Relaxed structures: Ti2N2O

In Ti2N2O, every Ti atom was replaced by Zr or Hf. Each began in the structure of Ti2N2O, and the atoms and the lattice relaxed within its symmetry.

Hf2N2O (Cmc21), held on the lattice of Ti2N2O, relaxed in PBEsol (VASP):
{"group": "Cmc2_1", "cell": {"a": 10.024, "b": 5.981, "c": 5.427}, "sites": [["Hf", "8b", 0.1874, 0.251, 0.2986], ["N", "8b", 0.2488, 0, 0.0486], ["O", "4a", 0, 0.2569, 0.2984]]}
